MgCu5O6 (Cm)

MgCu5O6 was built from MgZn5O6 (Cm; itself made from ZnO by substitution) by replacing Zn by Cu.

How was it computed?
The geometry is from PBE (VASP, 520 eV cutoff) under symmetry constraints. Values from the machine-learned potential MACE-MPA-0 follow a separate relaxation.

Computing times, on virtual CPUs of a shared server
Method | k-points | One run
PBE (VASP) | 9×9×4 | 8.3 min on 16 CPUs
MACE-MPA-0 | n/a | under 1 s on 1 CPU
One run is the wall time to compute the 12-atom cell from scratch, at fixed geometry with those k-points, plus any analysis of its bands, orbitals and charges, which differs between methods.

The density of states is a broadened average over interpolated bands, and can be 20% or more from the value at the Fermi level itself. PBE often misses the gap of magnetic compounds like this one. The spins were started parallel, and another order may lie lower.

What does the calculation predict?
Property | PBE | MACE-MPA-0
Formation energy (eV/atom) | −0.782 | −0.911
Spin moment per atom (μB) | 0.15 | n/a
Volume per atom (Å³) | 11.77 | 11.72
Bulk modulus (GPa) | n/a | 127
Density of states within 0.4 eV of E_F (states/eV per atom) | 0.98 | n/a

It has no band gap in PBE, and the states at the Fermi level are mainly Cu d and O p.

What is known of its stability?
At 0 K, MACE-MPA-0 finds no imaginary vibration in a supercell of 24 atoms.

Where are the atoms?
The crystal is monoclinic (Cm). Its primitive cell in fractional coordinates:
a, b, c = 3.231, 6.184, 7.662 Å; α, β, γ = 106.47°, 90°, 105.15°
O 0.2654 0.5308 0.4041
O 0.9859 0.9717 0.3487
O 0.9349 0.8699 0.7395
O 0.6545 0.309 0.6765
O 0.5951 0.1902 0.0715
O 0.3144 0.6287 0.0098
Mg 0.3909 0.7818 0.2794
Cu 0.11 0.22 0.224
Cu 0.0579 0.1158 0.6178
Cu 0.7793 0.5585 0.5563
Cu 0.7143 0.4287 0.9448
Cu 0.4368 0.8737 0.8884